Relaxed structures: Ca3Sc3Si2TaO14

In Ca3Sc3Si2TaO14, every Si atom was replaced by Ge or Sn. Each began in the structure of Ca3Sc3Si2TaO14, and the atoms and the lattice relaxed within its symmetry.

Ca3Sc3Ge2TaO14 (P321), relaxed in PBEsol (VASP):
{"group": "P321", "cell": {"a": 8.228, "c": 5.208}, "sites": [["Ca", "3e", 0, 0.4222, 0], ["Ge", "2d", "1/3", "2/3", 0.5598], ["O", "2d", "1/3", "2/3", 0.2254], ["O", "6g", 0.0369, 0.2021, 0.2428], ["O", "6g", 0.1372, 0.6649, 0.7055], ["Sc", "3f", 0, 0.7668, 0.5], ["Ta", "1a", 0, 0, 0]]}

Ca3Sc3Ge2TaO14 (P321), relaxed in r2SCAN (VASP):
{"group": "P321", "cell": {"a": 8.267, "c": 5.233}, "sites": [["Ca", "3e", 0, 0.4222, 0], ["Ge", "2d", "1/3", "2/3", 0.5605], ["O", "2d", "1/3", "2/3", 0.2282], ["O", "6g", 0.0376, 0.2016, 0.2421], ["O", "6g", 0.1388, 0.6659, 0.7041], ["Sc", "3f", 0, 0.7663, 0.5], ["Ta", "1a", 0, 0, 0]]}

Ca3Sc3Sn2TaO14 (P321), relaxed in PBEsol (VASP):
{"group": "P321", "cell": {"a": 8.336, "c": 5.289}, "sites": [["Ca", "3e", 0, 0.4218, 0], ["O", "2d", "1/3", "2/3", 0.1766], ["O", "6g", 0.0325, 0.1978, 0.2429], ["O", "6g", 0.1192, 0.6603, 0.7103], ["Sc", "3f", 0, 0.7738, 0.5], ["Sn", "2d", "1/3", "2/3", 0.5431], ["Ta", "1a", 0, 0, 0]]}

Ca3Sc3Sn2TaO14 (P321), relaxed in r2SCAN (VASP):
{"group": "P321", "cell": {"a": 8.382, "c": 5.312}, "sites": [["Ca", "3e", 0, 0.4217, 0], ["O", "2d", "1/3", "2/3", 0.1798], ["O", "6g", 0.033, 0.1972, 0.2423], ["O", "6g", 0.1209, 0.6613, 0.7088], ["Sc", "3f", 0, 0.7734, 0.5], ["Sn", "2d", "1/3", "2/3", 0.5442], ["Ta", "1a", 0, 0, 0]]}

Ca3Sc3Ge2TaO14 (P321), held on the lattice of Ca3Sc3Si2TaO14, relaxed in HSE06 (VASP):
{"group": "P321", "cell": {"a": 8.189, "c": 5.189}, "sites": [["Ca", "3e", 0, 0.4229, 0], ["Ge", "2d", "1/3", "2/3", 0.5609], ["O", "2d", "1/3", "2/3", 0.2284], ["O", "6g", 0.0362, 0.2016, 0.2427], ["O", "6g", 0.1379, 0.6648, 0.7042], ["Sc", "3f", 0, 0.7665, 0.5], ["Ta", "1a", 0, 0, 0]]}

Ca3Sc3Ge2TaO14 (P321), held on the lattice of Ca3Sc3Si2TaO14, relaxed in PBEsol (VASP):
{"group": "P321", "cell": {"a": 8.146, "c": 5.169}, "sites": [["Ca", "3e", 0, 0.4228, 0], ["Ge", "2d", "1/3", "2/3", 0.5594], ["O", "2d", "1/3", "2/3", 0.2231], ["O", "6g", 0.0349, 0.2027, 0.2439], ["O", "6g", 0.1363, 0.6645, 0.7078], ["Sc", "3f", 0, 0.7672, 0.5], ["Ta", "1a", 0, 0, 0]]}

Ca3Sc3Ge2TaO14 (P321), held on the lattice of Ca3Sc3Si2TaO14, relaxed in r2SCAN (VASP):
{"group": "P321", "cell": {"a": 8.181, "c": 5.193}, "sites": [["Ca", "3e", 0, 0.4229, 0], ["Ge", "2d", "1/3", "2/3", 0.5601], ["O", "2d", "1/3", "2/3", 0.2259], ["O", "6g", 0.0357, 0.2023, 0.2431], ["O", "6g", 0.1379, 0.6654, 0.7064], ["Sc", "3f", 0, 0.7667, 0.5], ["Ta", "1a", 0, 0, 0]]}
